Relaxed structures: Cu2CdSnS2Se2

Biaxial strain was applied to Cu2CdSnS2Se2 in the (001) plane. Positive strain is tensile. Indices refer to the conventional cell of the ordered crystal (C2). On the tetragonal axes of the simpler crystal in which S and Se aren't told apart, (001) is of the type {101}. The atoms and the rest of the lattice relaxed, so that the only stress is the imposed one.

Cu2CdSnS2Se2 (C2), relaxed in LDA (VASP):
{"group": "C2", "cell": {"a": 12.345, "b": 5.603, "c": 5.623, "beta": 116.67}, "sites": [["Cd", "2a", 0, 0.492, 0], ["Cu", "4c", 0.25, 0.9986, 0.2778], ["S", "4c", 0.1397, 0.2472, 0.3935], ["Se", "4c", 0.1453, 0.7564, 0.8898], ["Sn", "2b", 0, 0.0114, 0.5]]}

Cu2CdSnS2Se2 (C2), relaxed in SOGGA (VASP):
{"group": "C2", "cell": {"a": 12.385, "b": 5.639, "c": 5.661, "beta": 116.75}, "sites": [["Cd", "2a", 0, 0.4927, 0], ["Cu", "4c", 0.2499, 0.9982, 0.279], ["S", "4c", 0.1392, 0.2465, 0.3936], ["Se", "4c", 0.1455, 0.7573, 0.889], ["Sn", "2b", 0, 0.0111, 0.5]]}

Cu2CdSnS2Se2 (C2), -0.75% biaxial strain in the (001) plane, relaxed in r2SCAN (our DFT code):
{"group": "C2", "cell": {"a": 12.42, "b": 5.663, "c": 5.767, "beta": 116.66}, "sites": [["Cd", "2a", 0, 0.4889, 0], ["Cu", "4c", 0.2499, 0.9991, 0.2785], ["S", "4c", 0.1377, 0.246, 0.3956], ["Se", "4c", 0.1431, 0.76, 0.8863], ["Sn", "2b", 0, 0.0087, 0.5]]}

Cu2CdSnS2Se2 (C2), -0.75% biaxial strain in the (001) plane, relaxed in PBEsol (our DFT code):
{"group": "C2", "cell": {"a": 12.345, "b": 5.612, "c": 5.721, "beta": 116.63}, "sites": [["Cd", "2a", 0, 0.49, 0], ["Cu", "4c", 0.2497, 0.9982, 0.278], ["S", "4c", 0.1394, 0.2482, 0.3942], ["Se", "4c", 0.1453, 0.7577, 0.8896], ["Sn", "2b", 0, 0.0097, 0.5]]}

Cu2CdSnS2Se2 (C2), -0.75% biaxial strain in the (001) plane, relaxed in LDA (VASP):
{"group": "C2", "cell": {"a": 12.251, "b": 5.561, "c": 5.67, "beta": 116.59}, "sites": [["Cd", "2a", 0, 0.4893, 0], ["Cu", "4c", 0.2494, 0.9985, 0.2766], ["S", "4c", 0.1399, 0.2487, 0.3947], ["Se", "4c", 0.1454, 0.7571, 0.8903], ["Sn", "2b", 0, 0.0099, 0.5]]}

Cu2CdSnS2Se2 (C2), -0.75% biaxial strain in the (001) plane, relaxed in r2SCAN+rVV10 (our DFT code):
{"group": "C2", "cell": {"a": 12.356, "b": 5.638, "c": 5.742, "beta": 116.67}, "sites": [["Cd", "2a", 0, 0.4888, 0], ["Cu", "4c", 0.2498, 0.9989, 0.278], ["S", "4c", 0.138, 0.2465, 0.3955], ["Se", "4c", 0.1436, 0.7597, 0.887], ["Sn", "2b", 0, 0.0086, 0.5]]}

Cu2CdSnS2Se2 (C2), -0.75% biaxial strain in the (001) plane, relaxed in HSE06 (our DFT code):
{"group": "C2", "cell": {"a": 12.458, "b": 5.696, "c": 5.798, "beta": 116.76}, "sites": [["Cd", "2a", 0, 0.4905, 0], ["Cu", "4c", 0.2497, 0.9985, 0.2774], ["S", "4c", 0.1343, 0.2444, 0.3933], ["Se", "4c", 0.1406, 0.7613, 0.8814], ["Sn", "2b", 0, 0.009, 0.5]]}

Cu2CdSnS2Se2 (C2), +0.75% biaxial strain in the (001) plane, relaxed in r2SCAN (our DFT code):
{"group": "C2", "cell": {"a": 12.6, "b": 5.749, "c": 5.677, "beta": 116.74}, "sites": [["Cd", "2a", 0, 0.5062, 0], ["Cu", "4c", 0.2494, 0.5005, 0.7794], ["S", "4c", 0.1371, 0.7566, 0.8807], ["Se", "4c", 0.1428, 0.2415, 0.4003], ["Sn", "2b", 0, 0.9889, 0.5]]}

Cu2CdSnS2Se2 (C2), +0.75% biaxial strain in the (001) plane, relaxed in PBEsol (our DFT code):
{"group": "C2", "cell": {"a": 12.518, "b": 5.697, "c": 5.627, "beta": 116.63}, "sites": [["Cd", "2a", 0, 0.5064, 0], ["Cu", "4c", 0.2494, 0.5004, 0.7788], ["S", "4c", 0.1391, 0.7545, 0.8853], ["Se", "4c", 0.1447, 0.2438, 0.4003], ["Sn", "2b", 0, 0.9883, 0.5]]}

Cu2CdSnS2Se2 (C2), +0.75% biaxial strain in the (001) plane, relaxed in LDA (VASP):
{"group": "C2", "cell": {"a": 12.42, "b": 5.645, "c": 5.575, "beta": 116.58}, "sites": [["Cd", "2a", 0, 0.5066, 0], ["Cu", "4c", 0.2494, 0.5004, 0.7777], ["S", "4c", 0.1396, 0.7542, 0.8861], ["Se", "4c", 0.145, 0.2442, 0.4002], ["Sn", "2b", 0, 0.9878, 0.5]]}

Cu2CdSnS2Se2 (C2), +0.75% biaxial strain in the (001) plane, relaxed in r2SCAN+rVV10 (our DFT code):
{"group": "C2", "cell": {"a": 12.535, "b": 5.723, "c": 5.649, "beta": 116.74}, "sites": [["Cd", "2a", 0, 0.506, 0], ["Cu", "4c", 0.2493, 0.5005, 0.7791], ["S", "4c", 0.1374, 0.7564, 0.8815], ["Se", "4c", 0.1433, 0.2418, 0.4005], ["Sn", "2b", 0, 0.989, 0.5]]}

Cu2CdSnS2Se2 (C2), +0.75% biaxial strain in the (001) plane, relaxed in HSE06 (our DFT code):
{"group": "C2", "cell": {"a": 12.644, "b": 5.782, "c": 5.711, "beta": 116.84}, "sites": [["Cd", "2a", 0, 0.5065, 0], ["Cu", "4c", 0.2494, 0.4998, 0.7783], ["S", "4c", 0.1335, 0.7583, 0.8747], ["Se", "4c", 0.1401, 0.2398, 0.3988], ["Sn", "2b", 0, 0.9899, 0.5]]}

Cu2CdSnS2Se2 (C2), +1.5% biaxial strain in the (001) plane, relaxed in r2SCAN (our DFT code):
{"group": "C2", "cell": {"a": 12.606, "b": 5.792, "c": 5.632, "beta": 115.99}, "sites": [["Cd", "2a", 0, 0.5043, 0], ["Cu", "4c", 0.2491, 0.5, 0.7797], ["S", "4c", 0.1368, 0.7578, 0.8809], ["Se", "4c", 0.1426, 0.2422, 0.4002], ["Sn", "2b", 0, 0.988, 0.5]]}

Cu2CdSnS2Se2 (C2), +1.5% biaxial strain in the (001) plane, relaxed in PBEsol (our DFT code):
{"group": "C2", "cell": {"a": 12.523, "b": 5.739, "c": 5.581, "beta": 115.88}, "sites": [["Cd", "2a", 0, 0.5048, 0], ["Cu", "4c", 0.2489, 0.4997, 0.7788], ["S", "4c", 0.1389, 0.7558, 0.8856], ["Se", "4c", 0.1445, 0.2444, 0.4], ["Sn", "2b", 0, 0.9874, 0.5]]}

Cu2CdSnS2Se2 (C2), +1.5% biaxial strain in the (001) plane, relaxed in LDA (VASP):
{"group": "C2", "cell": {"a": 12.424, "b": 5.687, "c": 5.528, "beta": 115.81}, "sites": [["Cd", "2a", 0, 0.505, 0], ["Cu", "4c", 0.2489, 0.4997, 0.7777], ["S", "4c", 0.1394, 0.7556, 0.8864], ["Se", "4c", 0.1448, 0.2449, 0.3999], ["Sn", "2b", 0, 0.987, 0.5]]}

Cu2CdSnS2Se2 (C2), +1.5% biaxial strain in the (001) plane, relaxed in SOGGA (VASP):
{"group": "C2", "cell": {"a": 12.468, "b": 5.724, "c": 5.564, "beta": 115.91}, "sites": [["Cd", "2a", 0, 0.5035, 0], ["Cu", "4c", 0.249, 0.5004, 0.7794], ["S", "4c", 0.1387, 0.7563, 0.8854], ["Se", "4c", 0.1451, 0.2441, 0.4014], ["Sn", "2b", 0, 0.9871, 0.5]]}

Cu2CdSnS2Se2 (C2), +1.5% biaxial strain in the (001) plane, relaxed in r2SCAN+rVV10 (our DFT code):
{"group": "C2", "cell": {"a": 12.539, "b": 5.766, "c": 5.601, "beta": 115.97}, "sites": [["Cd", "2a", 0, 0.5039, 0], ["Cu", "4c", 0.2488, 0.5, 0.7794], ["S", "4c", 0.1371, 0.7577, 0.8818], ["Se", "4c", 0.1432, 0.2425, 0.4004], ["Sn", "2b", 0, 0.988, 0.5]]}

Cu2CdSnS2Se2 (C2), +1.5% biaxial strain in the (001) plane, relaxed in HSE06 (our DFT code):
{"group": "C2", "cell": {"a": 12.656, "b": 5.825, "c": 5.668, "beta": 116.13}, "sites": [["Cd", "2a", 0, 0.5054, 0], ["Cu", "4c", 0.2492, 0.4987, 0.7783], ["S", "4c", 0.133, 0.7594, 0.874], ["Se", "4c", 0.1399, 0.2403, 0.3979], ["Sn", "2b", 0, 0.9899, 0.5]]}

Cu2CdSnS2Se2 (C2), +1.5% biaxial strain in the (001) plane, other dimensions held, relaxed in r2SCAN (our DFT code):
{"group": "C2", "cell": {"a": 12.663, "b": 5.792, "c": 5.739, "beta": 116.74}, "sites": [["Cd", "2a", 0, 0.5058, 0], ["Cu", "4c", 0.2497, 0.5004, 0.7799], ["S", "4c", 0.1369, 0.7571, 0.88], ["Se", "4c", 0.1424, 0.2414, 0.4005], ["Sn", "2b", 0, 0.9885, 0.5]]}

Cu2CdSnS2Se2 (C2), +1.5% biaxial strain in the (001) plane, other dimensions held, relaxed in PBEsol (our DFT code):
{"group": "C2", "cell": {"a": 12.58, "b": 5.739, "c": 5.692, "beta": 116.65}, "sites": [["Cd", "2a", 0, 0.5061, 0], ["Cu", "4c", 0.2497, 0.5003, 0.7792], ["S", "4c", 0.139, 0.755, 0.8846], ["Se", "4c", 0.1445, 0.2438, 0.4006], ["Sn", "2b", 0, 0.9879, 0.5]]}

Cu2CdSnS2Se2 (C2), +1.5% biaxial strain in the (001) plane, other dimensions held, relaxed in LDA (VASP):
{"group": "C2", "cell": {"a": 12.483, "b": 5.687, "c": 5.64, "beta": 116.6}, "sites": [["Cd", "2a", 0, 0.5065, 0], ["Cu", "4c", 0.2497, 0.5001, 0.7779], ["S", "4c", 0.1396, 0.7546, 0.8855], ["Se", "4c", 0.1447, 0.2443, 0.4003], ["Sn", "2b", 0, 0.9875, 0.5]]}

Cu2CdSnS2Se2 (C2), +1.5% biaxial strain in the (001) plane, other dimensions held, relaxed in r2SCAN+rVV10 (our DFT code):
{"group": "C2", "cell": {"a": 12.599, "b": 5.766, "c": 5.713, "beta": 116.76}, "sites": [["Cd", "2a", 0, 0.5056, 0], ["Cu", "4c", 0.2496, 0.5004, 0.7796], ["S", "4c", 0.1372, 0.7568, 0.8808], ["Se", "4c", 0.1429, 0.2418, 0.4007], ["Sn", "2b", 0, 0.9885, 0.5]]}

Cu2CdSnS2Se2 (C2), +1.5% biaxial strain in the (001) plane, other dimensions held, relaxed in HSE06 (our DFT code):
{"group": "C2", "cell": {"a": 12.705, "b": 5.825, "c": 5.772, "beta": 116.82}, "sites": [["Cd", "2a", 0, 0.5067, 0], ["Cu", "4c", 0.2496, 0.4989, 0.7784], ["S", "4c", 0.133, 0.759, 0.873], ["Se", "4c", 0.1396, 0.2397, 0.3982], ["Sn", "2b", 0, 0.9903, 0.5]]}
